Relaxed structures from a DFT study of Mn on Si's site in Si (Fd-3m)

They can include metastable forms and reference structures, such as a clean host or a free molecule. Learned potentials proposed many of the starting structures, and made any amorphous part.

A periodic cell (MnSi53, charge +3, atomic moments summing to 3.7 μB), relaxed in r2SCAN:
54
Lattice="8.1665 -8.1665 0 8.1665 0 8.1665 0 -8.1665 8.1665" pbc="T T T"
Si 4.756 -3.394 2.101
Si 2.225 -0.857 2.106
Si 7.258 -5.897 2.162
Si 8.831 -10.245 3.393
Si 6.083 -7.508 3.402
Si 3.382 -4.781 3.4
Si 7.504 -8.833 4.738
Si 10.203 -6.144 4.738
Si 4.728 -6.107 4.803
Si 2.056 -3.426 4.8
Si 7.466 -3.375 4.797
Si 4.793 -0.694 4.8
Si 8.816 -12.957 6.137
Si 6.137 -10.204 6.06
Si 11.573 -10.209 6.123
Si 3.377 -7.527 6.136
Si 8.85 -7.485 6.099
Si 6.126 -4.767 6.122
Si 7.49 -11.53 7.458
Si 4.804 -8.851 7.456
Si 10.207 -8.841 7.473
Si 1.987 -6.187 7.523
Si 7.495 -6.129 7.474
Si 12.896 -6.125 7.458
Si 4.767 -3.404 7.48
Si 10.215 -3.441 7.455
Si 7.543 -0.632 7.514
Si 6.058 -12.858 8.752
Si 11.559 -12.948 8.819
Si 3.465 -10.269 8.751
Si 8.846 -10.195 8.819
Si 14.306 -10.195 8.822
Si 6.141 -7.493 8.817
Si 11.557 -7.478 8.822
Si 8.853 -4.772 8.82
Mn 8.818 -15.634 9.199
Si 10.216 -11.557 10.178
Si 7.495 -8.84 10.204
Si 12.921 -8.846 10.18
Si 4.777 -6.126 10.183
Si 10.202 -6.129 10.204
Si 7.487 -3.411 10.183
Si 14.297 -12.932 11.529
Si 11.575 -10.209 11.53
Si 11.612 -15.638 11.559
Si 8.882 -12.893 11.561
Si 6.144 -10.186 11.565
Si 8.849 -7.485 11.551
Si 12.934 -11.571 12.903
Si 10.217 -8.853 12.908
Si 7.482 -6.119 12.914
Si 11.566 -12.938 14.229
Si 14.317 -15.618 14.301
Si 8.889 -10.187 14.296

A periodic cell (MnSi53, charge +3, atomic moments summing to 2.6 μB), relaxed in r2SCAN:
54
Lattice="8.1665 -8.1665 0 8.1665 0 8.1665 0 -8.1665 8.1665" pbc="T T T"
Si 7.409 -6.033 2.102
Si 4.765 -3.401 2.075
Si 2.129 -0.761 2.102
Si 8.826 -10.23 3.411
Si 6.105 -7.5 3.412
Si 3.396 -4.769 3.404
Si 7.489 -8.841 4.772
Si 4.753 -6.116 4.792
Si 10.211 -6.125 4.772
Si 2.049 -3.411 4.793
Si 7.479 -3.394 4.787
Si 4.774 -0.688 4.786
Si 8.814 -12.939 6.112
Si 6.122 -10.208 6.091
Si 11.569 -10.204 6.12
Si 3.393 -7.513 6.113
Si 8.849 -7.483 6.106
Si 6.127 -4.765 6.12
Si 7.48 -0.69 7.441
Si 7.478 -11.552 7.476
Si 4.776 -8.854 7.477
Si 10.205 -8.84 7.499
Si 2.032 -6.13 7.466
Si 7.491 -6.127 7.5
Si 12.922 -6.115 7.479
Si 4.761 -3.405 7.492
Si 10.221 -3.416 7.478
Si 6.1 -12.899 8.809
Si 11.56 -12.938 8.822
Si 3.431 -10.234 8.809
Si 8.839 -10.206 8.819
Si 14.296 -10.204 8.821
Si 6.126 -7.495 8.819
Si 11.571 -7.475 8.82
Si 8.857 -4.762 8.821
Mn 8.828 -15.671 8.966
Si 10.21 -11.564 10.202
Si 7.485 -8.848 10.221
Si 12.936 -8.839 10.203
Si 4.765 -6.127 10.201
Si 10.212 -6.12 10.221
Si 7.489 -3.401 10.203
Si 14.289 -12.926 11.529
Si 11.578 -10.207 11.529
Si 8.848 -7.485 11.543
Si 11.594 -15.629 11.578
Si 8.877 -12.903 11.579
Si 6.133 -10.2 11.57
Si 12.932 -11.567 12.917
Si 10.219 -8.852 12.911
Si 7.478 -6.117 12.91
Si 14.296 -15.62 14.276
Si 11.576 -12.926 14.263
Si 8.885 -10.204 14.275

A periodic cell (MnSi53, charge +1, atomic moments summing to 2.5 μB), relaxed in r2SCAN:
54
Lattice="8.1665 -8.1665 0 8.1665 0 8.1665 0 -8.1665 8.1665" pbc="T T T"
Si 7.419 -6.05 2.093
Si 4.764 -3.403 2.069
Si 2.116 -0.747 2.093
Si 8.827 -10.231 3.416
Si 6.101 -7.502 3.417
Si 3.391 -4.774 3.403
Si 7.491 -8.84 4.76
Si 4.748 -6.113 4.778
Si 10.208 -6.128 4.762
Si 2.054 -3.416 4.779
Si 7.474 -3.39 4.775
Si 4.777 -0.692 4.776
Si 8.815 -12.938 6.123
Si 6.126 -10.205 6.106
Si 11.568 -10.206 6.13
Si 3.393 -7.513 6.124
Si 8.848 -7.484 6.123
Si 6.126 -4.766 6.13
Si 7.486 -11.55 7.472
Si 4.78 -8.845 7.472
Si 10.207 -8.843 7.477
Si 2.024 -6.139 7.475
Si 7.489 -6.125 7.478
Si 12.917 -6.122 7.473
Si 4.762 -3.404 7.474
Si 10.212 -3.418 7.473
Si 7.49 -0.678 7.454
Si 6.106 -12.907 8.807
Si 11.564 -12.935 8.841
Si 3.426 -10.228 8.807
Si 8.847 -10.202 8.841
Si 14.293 -10.206 8.839
Si 6.131 -7.486 8.841
Si 11.566 -7.483 8.84
Si 8.849 -4.766 8.84
Mn 8.831 -15.669 8.965
Si 10.212 -11.56 10.188
Si 7.491 -8.842 10.197
Si 12.929 -8.842 10.188
Si 4.771 -6.122 10.188
Si 10.206 -6.126 10.195
Si 7.488 -3.404 10.188
Si 11.597 -15.629 11.582
Si 8.875 -12.904 11.582
Si 14.287 -12.92 11.551
Si 6.137 -10.196 11.568
Si 11.58 -10.211 11.551
Si 8.849 -7.484 11.56
Si 12.933 -11.566 12.912
Si 10.217 -8.849 12.9
Si 7.482 -6.117 12.899
Si 14.297 -15.618 14.282
Si 11.573 -12.928 14.273
Si 8.885 -10.204 14.282

A periodic cell (MnSi53, charge -1, atomic moments summing to 3.5 μB), relaxed in r2SCAN:
54
Lattice="8.1665 -8.1665 0 8.1665 0 8.1665 0 -8.1665 8.1665" pbc="T T T"
Si 4.763 -3.403 2.031
Si 7.491 -6.127 2.118
Si 2.045 -0.669 2.12
Si 8.847 -10.214 3.421
Si 6.114 -7.486 3.423
Si 3.401 -4.765 3.401
Si 7.482 -8.85 4.771
Si 4.755 -6.128 4.764
Si 10.219 -6.115 4.772
Si 2.037 -3.411 4.764
Si 7.489 -3.396 4.761
Si 4.771 -0.678 4.761
Si 8.867 -12.939 6.116
Si 6.12 -10.212 6.134
Si 11.574 -10.214 6.122
Si 3.396 -7.465 6.115
Si 8.85 -7.483 6.127
Si 6.119 -4.758 6.122
Si 7.477 -0.683 7.449
Si 7.497 -11.581 7.473
Si 4.752 -8.835 7.473
Si 10.213 -8.848 7.48
Si 2.036 -6.135 7.469
Si 7.485 -6.12 7.481
Si 12.946 -6.132 7.472
Si 4.761 -3.405 7.494
Si 10.2 -3.385 7.474
Si 6.152 -12.956 8.844
Si 11.559 -12.942 8.802
Si 3.378 -10.179 8.845
Si 8.851 -10.215 8.845
Si 14.298 -10.199 8.801
Si 6.119 -7.483 8.845
Si 11.579 -7.486 8.844
Si 8.846 -4.752 8.844
Mn 8.831 -15.67 8.875
Si 10.217 -11.584 10.191
Si 7.488 -8.846 10.195
Si 12.951 -8.849 10.191
Si 4.75 -6.116 10.191
Si 10.209 -6.123 10.194
Si 7.483 -3.379 10.19
Si 11.585 -15.645 11.59
Si 8.855 -12.919 11.587
Si 14.294 -12.924 11.55
Si 6.127 -10.207 11.564
Si 11.574 -10.206 11.551
Si 8.848 -7.484 11.564
Si 12.933 -11.566 12.916
Si 10.214 -8.848 12.918
Si 7.484 -6.118 12.918
Si 14.294 -15.669 14.272
Si 11.579 -12.919 14.302
Si 8.83 -10.203 14.274

A periodic cell (MnSi53, charge -3), relaxed in r2SCAN:
54
Lattice="8.1665 -8.1665 0 8.1665 0 8.1665 0 -8.1665 8.1665" pbc="T T T"
Si 1.826 -0.475 1.85
Si 7.682 -6.344 1.852
Si 4.774 -3.39 2.001
Si 8.89 -10.137 3.349
Si 6.193 -7.444 3.35
Si 3.428 -4.738 3.415
Si 7.483 -8.85 4.743
Si 4.805 -6.127 4.735
Si 10.215 -6.116 4.746
Si 2.036 -3.365 4.737
Si 7.517 -3.405 4.761
Si 4.757 -0.651 4.758
Si 11.58 -10.205 6.131
Si 8.849 -7.484 6.123
Si 6.13 -4.752 6.131
Si 8.91 -12.905 6.157
Si 6.139 -10.197 6.153
Si 3.437 -7.424 6.153
Si 7.493 -11.58 7.498
Si 4.757 -8.841 7.496
Si 10.212 -8.841 7.497
Si 7.493 -6.12 7.497
Si 12.945 -6.117 7.497
Si 2.157 -6.023 7.549
Si 4.779 -3.388 7.5
Si 10.213 -3.383 7.498
Si 7.485 -0.666 7.705
Mn 8.909 -15.584 8.545
Si 6.184 -12.983 8.888
Si 11.628 -12.874 8.878
Si 8.852 -10.209 8.873
Si 14.262 -10.235 8.874
Si 3.35 -10.144 8.888
Si 6.125 -7.481 8.872
Si 11.579 -7.482 8.874
Si 8.851 -4.752 8.874
Si 10.21 -11.573 10.241
Si 12.934 -8.852 10.246
Si 7.494 -8.84 10.239
Si 4.763 -6.122 10.242
Si 10.213 -6.12 10.238
Si 7.482 -3.396 10.245
Si 11.506 -15.691 11.522
Si 8.806 -12.994 11.521
Si 14.308 -12.949 11.624
Si 6.117 -10.216 11.592
Si 11.549 -10.194 11.624
Si 8.854 -7.48 11.629
Si 12.932 -11.568 12.962
Si 10.205 -8.834 13.016
Si 7.498 -6.13 13.015
Si 11.559 -12.937 14.317
Si 14.306 -15.702 14.368
Si 8.794 -10.184 14.372

A periodic cell (MnSi53, charge -3, atomic moments summing to 2.6 μB), relaxed in r2SCAN:
54
Lattice="8.1665 -8.1665 0 8.1665 0 8.1665 0 -8.1665 8.1665" pbc="T T T"
Si 4.763 -3.405 1.98
Si 7.601 -6.264 2.054
Si 1.932 -0.548 2.066
Si 8.866 -10.173 3.417
Si 6.15 -7.473 3.425
Si 3.416 -4.748 3.398
Si 4.765 -6.131 4.743
Si 2.032 -3.396 4.74
Si 7.5 -3.411 4.738
Si 4.761 -0.673 4.738
Si 7.479 -8.858 4.789
Si 10.217 -6.109 4.796
Si 8.888 -12.934 6.109
Si 11.582 -10.22 6.117
Si 3.4 -7.454 6.104
Si 8.846 -7.487 6.145
Si 6.113 -4.751 6.117
Si 6.12 -10.215 6.162
Si 7.5 -11.604 7.479
Si 10.218 -8.858 7.485
Si 4.733 -8.836 7.476
Si 2.066 -6.113 7.459
Si 7.478 -6.112 7.485
Si 12.959 -6.136 7.477
Si 4.767 -3.401 7.51
Si 10.193 -3.366 7.478
Si 7.471 -0.672 7.466
Mn 8.859 -15.65 8.75
Si 11.561 -12.94 8.812
Si 14.304 -10.19 8.808
Si 6.193 -13.003 8.877
Si 8.847 -10.223 8.856
Si 3.333 -10.139 8.878
Si 6.11 -7.484 8.853
Si 11.585 -7.49 8.857
Si 8.845 -4.745 8.858
Si 10.204 -11.603 10.205
Si 7.481 -8.852 10.207
Si 12.965 -8.845 10.206
Si 4.736 -6.124 10.206
Si 10.213 -6.119 10.207
Si 7.491 -3.362 10.204
Si 11.544 -15.655 11.594
Si 8.832 -12.97 11.58
Si 14.29 -12.92 11.555
Si 6.11 -10.227 11.562
Si 11.572 -10.213 11.554
Si 8.848 -7.487 11.578
Si 12.932 -11.565 12.934
Si 10.214 -8.858 12.924
Si 7.48 -6.114 12.922
Si 14.289 -15.683 14.268
Si 11.576 -12.918 14.328
Si 8.803 -10.202 14.277

A periodic cell (MnSi53, charge -2, atomic moments summing to 1.1 μB), relaxed in r2SCAN:
54
Lattice="8.1665 -8.1665 0 8.1665 0 8.1665 0 -8.1665 8.1665" pbc="T T T"
Si 7.602 -6.246 1.943
Si 1.925 -0.559 1.943
Si 4.773 -3.393 2.021
Si 8.873 -10.165 3.379
Si 6.164 -7.459 3.38
Si 3.421 -4.745 3.418
Si 7.489 -8.842 4.757
Si 4.791 -6.126 4.751
Si 10.217 -6.115 4.757
Si 2.038 -3.376 4.752
Si 7.509 -3.402 4.764
Si 4.763 -0.658 4.763
Si 6.137 -10.197 6.143
Si 11.58 -10.204 6.132
Si 8.853 -7.48 6.132
Si 3.422 -7.436 6.149
Si 6.129 -4.752 6.132
Si 8.897 -12.915 6.152
Si 7.498 -11.571 7.489
Si 4.763 -8.835 7.488
Si 10.216 -8.842 7.495
Si 2.097 -6.078 7.547
Si 7.491 -6.117 7.495
Si 12.943 -6.117 7.491
Si 4.775 -3.391 7.498
Si 10.215 -3.388 7.492
Si 7.483 -0.674 7.613
Mn 8.876 -15.621 8.71
Si 6.164 -12.956 8.868
Si 11.605 -12.895 8.853
Si 3.378 -10.167 8.867
Si 8.855 -10.207 8.868
Si 14.275 -10.224 8.857
Si 6.126 -7.478 8.868
Si 11.58 -7.48 8.867
Si 8.852 -4.752 8.867
Si 10.221 -11.57 10.226
Si 7.494 -8.839 10.228
Si 12.939 -8.847 10.228
Si 4.764 -6.112 10.226
Si 10.215 -6.117 10.228
Si 7.486 -3.392 10.228
Si 11.541 -15.666 11.549
Si 8.832 -12.961 11.547
Si 14.309 -12.937 11.602
Si 6.124 -10.209 11.588
Si 11.56 -10.191 11.602
Si 8.855 -7.478 11.609
Si 12.936 -11.562 12.945
Si 10.213 -8.833 12.985
Si 7.499 -6.121 12.984
Si 14.304 -15.679 14.338
Si 11.569 -12.929 14.308
Si 8.819 -10.191 14.341

A periodic cell (MnSi53, charge -2, atomic moments summing to 3 μB), relaxed in r2SCAN:
54
Lattice="8.1665 -8.1665 0 8.1665 0 8.1665 0 -8.1665 8.1665" pbc="T T T"
Si 4.764 -3.403 1.99
Si 7.614 -6.251 2.09
Si 1.92 -0.547 2.092
Si 8.847 -10.185 3.42
Si 6.145 -7.487 3.42
Si 3.414 -4.752 3.393
Si 4.769 -6.127 4.736
Si 2.04 -3.399 4.738
Si 7.488 -3.408 4.737
Si 4.757 -0.678 4.736
Si 7.47 -8.863 4.793
Si 10.228 -6.106 4.799
Si 8.876 -12.924 6.105
Si 11.575 -10.215 6.117
Si 3.412 -7.456 6.104
Si 8.847 -7.486 6.138
Si 6.117 -4.758 6.117
Si 6.113 -10.223 6.168
Si 2.068 -6.105 7.441
Si 7.457 -0.7 7.433
Si 7.493 -11.604 7.489
Si 10.215 -8.853 7.486
Si 4.732 -8.84 7.486
Si 7.48 -6.117 7.486
Si 12.963 -6.13 7.485
Si 4.764 -3.402 7.494
Si 10.202 -3.365 7.489
Mn 8.844 -15.657 8.749
Si 11.566 -12.936 8.808
Si 14.296 -10.2 8.807
Si 6.192 -13.001 8.893
Si 8.847 -10.22 8.852
Si 3.335 -10.137 8.894
Si 6.112 -7.485 8.85
Si 11.584 -7.487 8.85
Si 8.847 -4.749 8.852
Si 10.211 -11.593 10.199
Si 7.482 -8.849 10.202
Si 12.955 -8.848 10.202
Si 4.744 -6.12 10.202
Si 10.213 -6.121 10.2
Si 7.486 -3.373 10.2
Si 11.552 -15.643 11.589
Si 8.855 -12.952 11.588
Si 14.292 -12.923 11.558
Si 6.112 -10.22 11.558
Si 11.572 -10.211 11.558
Si 8.848 -7.485 11.57
Si 12.933 -11.566 12.93
Si 10.215 -8.848 12.925
Si 7.483 -6.119 12.924
Si 14.28 -15.677 14.265
Si 11.586 -12.909 14.335
Si 8.822 -10.215 14.267

A periodic cell (MnSi53, charge -2, atomic moments summing to 4 μB), relaxed in r2SCAN:
54
Lattice="8.1665 -8.1665 0 8.1665 0 8.1665 0 -8.1665 8.1665" pbc="T T T"
Si 4.772 -3.412 2.034
Si 7.468 -6.095 2.054
Si 2.103 -0.73 2.072
Si 8.882 -10.213 3.407
Si 6.123 -7.448 3.402
Si 3.404 -4.764 3.418
Si 7.492 -8.838 4.728
Si 10.207 -6.124 4.732
Si 4.749 -6.143 4.776
Si 2.021 -3.421 4.778
Si 7.501 -3.39 4.771
Si 4.776 -0.663 4.773
Si 8.867 -12.947 6.14
Si 6.133 -10.198 6.109
Si 11.572 -10.214 6.124
Si 3.386 -7.462 6.139
Si 8.847 -7.481 6.113
Si 6.111 -4.752 6.124
Si 7.48 -11.578 7.471
Si 4.755 -8.852 7.471
Si 10.208 -8.843 7.477
Si 2.001 -6.164 7.497
Si 7.484 -6.118 7.475
Si 12.942 -6.115 7.469
Si 4.756 -3.402 7.505
Si 10.217 -3.386 7.47
Si 7.506 -0.653 7.47
Si 11.546 -12.954 8.802
Si 8.844 -10.215 8.842
Si 14.308 -10.185 8.797
Si 6.119 -7.488 8.841
Si 11.575 -7.476 8.841
Si 8.849 -4.749 8.839
Mn 8.85 -15.696 8.95
Si 6.124 -12.927 8.866
Si 3.425 -10.225 8.867
Si 10.208 -11.588 10.193
Si 7.485 -8.848 10.201
Si 12.955 -8.835 10.189
Si 4.744 -6.126 10.192
Si 10.208 -6.115 10.2
Si 7.491 -3.371 10.19
Si 14.294 -12.923 11.542
Si 11.568 -10.196 11.543
Si 11.58 -15.68 11.574
Si 8.819 -12.922 11.571
Si 6.125 -10.208 11.58
Si 8.845 -7.48 11.571
Si 12.931 -11.56 12.905
Si 10.212 -8.847 12.928
Si 7.477 -6.112 12.925
Si 14.299 -15.67 14.294
Si 11.567 -12.929 14.275
Si 8.825 -10.196 14.296

A periodic cell (MnSi127, charge -1, atomic moments summing to 3.5 μB), relaxed in r2SCAN:
128
Lattice="10.8887 -10.8887 0 10.8887 0 10.8887 0 -10.8887 10.8887" pbc="T T T"
Si 7.503 -6.143 2.034
Si 4.745 -3.385 2.035
Si 10.222 -8.865 2.122
Si 2.032 -0.658 2.123
Si 11.569 -12.936 3.422
Si 8.835 -10.209 3.426
Si 6.127 -7.49 3.401
Si 3.398 -4.76 3.401
Si 10.202 -11.574 4.775
Si 7.476 -8.853 4.773
Si 12.939 -8.839 4.778
Si 4.763 -6.125 4.758
Si 10.213 -6.118 4.77
Si 2.035 -3.41 4.771
Si 7.485 -3.404 4.756
Si 4.773 -0.675 4.772
Si 11.572 -15.651 6.125
Si 8.844 -12.933 6.137
Si 14.292 -12.931 6.125
Si 6.126 -10.205 6.125
Si 11.569 -10.207 6.126
Si 3.401 -7.487 6.119
Si 8.845 -7.485 6.125
Si 6.124 -4.765 6.122
Si 10.207 -14.298 7.49
Si 7.479 -11.569 7.489
Si 12.931 -11.568 7.486
Si 4.77 -8.851 7.471
Si 10.209 -8.846 7.486
Si 15.661 -8.844 7.489
Si 2.036 -6.12 7.473
Si 7.485 -6.125 7.489
Si 12.932 -6.115 7.49
Si 4.763 -3.404 7.489
Si 10.211 -3.409 7.471
Si 7.477 -0.678 7.468
Si 11.596 -18.374 8.832
Si 14.29 -15.658 8.847
Si 11.57 -12.932 8.848
Si 17.016 -12.93 8.846
Si 3.408 -10.182 8.827
Si 8.845 -10.207 8.848
Si 14.294 -10.207 8.847
Si 6.119 -7.487 8.846
Si 11.57 -7.482 8.847
Si 8.847 -4.76 8.846
Si 8.85 -15.662 8.856
Si 6.117 -12.927 8.856
Si 10.222 -17.032 10.202
Si 7.483 -14.295 10.208
Si 12.93 -14.295 10.208
Si 4.747 -11.554 10.201
Si 10.207 -11.57 10.207
Si 15.655 -11.567 10.208
Si 18.391 -8.862 10.201
Si 2.072 -8.824 10.175
Si 7.483 -8.847 10.209
Si 12.932 -8.845 10.207
Si 4.771 -6.118 10.213
Si 10.209 -6.121 10.208
Si 15.656 -6.119 10.207
Si 7.475 -3.412 10.212
Si 12.915 -3.382 10.203
Si 10.169 -0.709 10.166
Mn 11.562 -21.104 11.537
Si 14.298 -18.37 11.535
Si 19.726 -12.937 11.533
Si 8.888 -18.418 11.572
Si 6.125 -15.652 11.576
Si 11.573 -15.664 11.569
Si 17.012 -15.653 11.555
Si 3.361 -12.886 11.572
Si 8.845 -12.932 11.57
Si 14.294 -12.934 11.569
Si 6.114 -10.204 11.569
Si 11.569 -10.208 11.569
Si 17.023 -10.211 11.569
Si 8.844 -7.482 11.569
Si 14.294 -7.482 11.569
Si 11.565 -4.752 11.569
Si 12.937 -17.03 12.921
Si 10.211 -14.296 12.922
Si 15.658 -14.296 12.927
Si 7.481 -11.566 12.922
Si 12.931 -11.57 12.927
Si 18.39 -11.574 12.921
Si 4.75 -8.839 12.923
Si 10.207 -8.845 12.927
Si 15.657 -8.848 12.922
Si 7.481 -6.117 12.927
Si 12.928 -6.119 12.922
Si 10.203 -3.383 12.92
Si 14.305 -21.092 14.316
Si 11.573 -18.367 14.312
Si 17.011 -18.377 14.285
Si 8.85 -15.657 14.288
Si 14.288 -15.657 14.285
Si 19.741 -15.645 14.284
Si 6.122 -12.927 14.289
Si 11.568 -12.934 14.288
Si 17.018 -12.926 14.284
Si 8.844 -10.209 14.288
Si 14.294 -10.207 14.288
Si 11.57 -7.482 14.288
Si 15.653 -17.013 15.649
Si 12.93 -14.295 15.649
Si 18.376 -14.289 15.649
Si 10.212 -11.565 15.646
Si 15.656 -11.568 15.65
Si 12.926 -8.85 15.646
Si 7.483 -8.847 15.65
Si 10.209 -6.119 15.649
Si 17.011 -21.099 17.012
Si 14.297 -18.368 17.026
Si 19.74 -18.377 17.011
Si 11.566 -15.655 17.013
Si 17.014 -15.651 17.012
Si 8.847 -12.93 17.005
Si 14.288 -12.927 17.011
Si 11.568 -10.208 17.017
Si 18.377 -17.014 18.372
Si 15.651 -14.288 18.372
Si 12.93 -11.568 18.379
Si 10.209 -8.847 18.38
Si 19.726 -21.123 19.711
Si 17.023 -18.376 19.745
Si 14.288 -15.639 19.745
Si 11.542 -12.933 19.716

A periodic cell (MnSi127, atomic moments summing to 3 μB), relaxed in r2SCAN:
128
Lattice="10.8887 -10.8887 0 10.8887 0 10.8887 0 -10.8887 10.8887" pbc="T T T"
Si 7.488 -6.125 2.04
Si 4.764 -3.399 2.04
Si 10.177 -8.835 2.055
Si 2.059 -0.704 2.053
Si 11.559 -12.933 3.391
Si 8.838 -10.218 3.396
Si 6.124 -7.486 3.398
Si 3.402 -4.763 3.397
Si 10.208 -11.568 4.759
Si 7.482 -8.85 4.758
Si 12.93 -8.848 4.758
Si 4.762 -6.125 4.762
Si 10.212 -6.124 4.753
Si 2.039 -3.404 4.756
Si 7.49 -3.398 4.762
Si 4.766 -0.676 4.754
Si 11.572 -15.65 6.122
Si 8.848 -12.929 6.121
Si 14.291 -12.928 6.111
Si 6.127 -10.205 6.122
Si 11.569 -10.209 6.12
Si 3.403 -7.486 6.127
Si 8.848 -7.486 6.111
Si 6.127 -4.762 6.117
Si 10.209 -14.291 7.48
Si 7.486 -11.568 7.479
Si 12.932 -11.57 7.476
Si 4.773 -8.845 7.48
Si 10.207 -8.844 7.477
Si 15.652 -8.846 7.48
Si 2.043 -6.119 7.482
Si 7.489 -6.125 7.476
Si 12.931 -6.125 7.48
Si 4.763 -3.4 7.476
Si 10.209 -3.401 7.488
Si 7.485 -0.679 7.486
Si 8.849 -15.65 8.845
Si 14.295 -15.648 8.844
Si 6.128 -12.928 8.845
Si 11.569 -12.928 8.84
Si 17.012 -12.932 8.845
Si 8.85 -10.208 8.84
Si 14.29 -10.207 8.84
Si 6.129 -7.482 8.844
Si 11.57 -7.487 8.841
Si 8.845 -4.764 8.845
Si 11.591 -18.371 8.857
Si 3.412 -10.186 8.852
Si 10.219 -17.008 10.201
Si 7.49 -14.288 10.205
Si 12.932 -14.286 10.201
Si 4.772 -11.558 10.199
Si 10.21 -11.567 10.202
Si 15.649 -11.569 10.201
Si 18.366 -8.854 10.202
Si 2.126 -8.771 10.22
Si 7.492 -8.845 10.202
Si 12.93 -8.846 10.203
Si 4.793 -6.096 10.203
Si 10.209 -6.127 10.201
Si 15.65 -6.126 10.206
Si 7.461 -3.427 10.204
Si 12.923 -3.409 10.203
Si 10.131 -0.751 10.242
Mn 11.578 -21.084 11.5
Si 8.849 -18.377 11.544
Si 3.402 -12.926 11.543
Si 14.346 -18.321 11.562
Si 6.125 -15.652 11.558
Si 17.015 -15.65 11.568
Si 11.573 -15.647 11.567
Si 19.683 -12.981 11.572
Si 8.85 -12.927 11.569
Si 14.291 -12.927 11.568
Si 6.132 -10.204 11.567
Si 11.57 -10.207 11.566
Si 17.007 -10.211 11.569
Si 8.85 -7.486 11.568
Si 14.289 -7.487 11.569
Si 11.566 -4.769 11.569
Si 12.943 -17.003 12.921
Si 10.212 -14.287 12.926
Si 15.652 -14.291 12.927
Si 7.491 -11.565 12.927
Si 12.929 -11.567 12.929
Si 18.36 -11.579 12.927
Si 4.776 -8.834 12.921
Si 10.21 -8.847 12.929
Si 15.65 -8.848 12.928
Si 7.487 -6.124 12.927
Si 12.929 -6.126 12.928
Si 10.198 -3.415 12.926
Si 14.292 -21.084 14.274
Si 11.582 -18.378 14.271
Si 17.022 -18.373 14.297
Si 19.735 -15.661 14.297
Si 8.85 -15.649 14.286
Si 14.292 -15.646 14.296
Si 6.128 -12.927 14.286
Si 11.569 -12.928 14.293
Si 17.003 -12.931 14.298
Si 8.85 -10.208 14.294
Si 14.29 -10.207 14.294
Si 11.57 -7.486 14.293
Si 15.654 -17.012 15.651
Si 12.93 -14.285 15.657
Si 18.374 -14.292 15.65
Si 10.212 -11.565 15.656
Si 15.647 -11.566 15.659
Si 7.492 -8.847 15.657
Si 12.929 -8.848 15.655
Si 10.21 -6.13 15.659
Si 17.013 -21.096 17.011
Si 14.29 -18.375 17.009
Si 19.743 -18.381 17.027
Si 11.57 -15.652 17.012
Si 17.014 -15.652 17.014
Si 8.85 -12.927 17.016
Si 14.284 -12.923 17.027
Si 11.57 -10.207 17.023
Si 18.376 -17.014 18.375
Si 15.652 -14.289 18.375
Si 12.927 -11.557 18.396
Si 10.219 -8.851 18.396
Si 17.01 -18.375 19.733
Si 14.29 -15.654 19.733
Si 19.739 -21.107 19.751
Si 11.56 -12.921 19.754
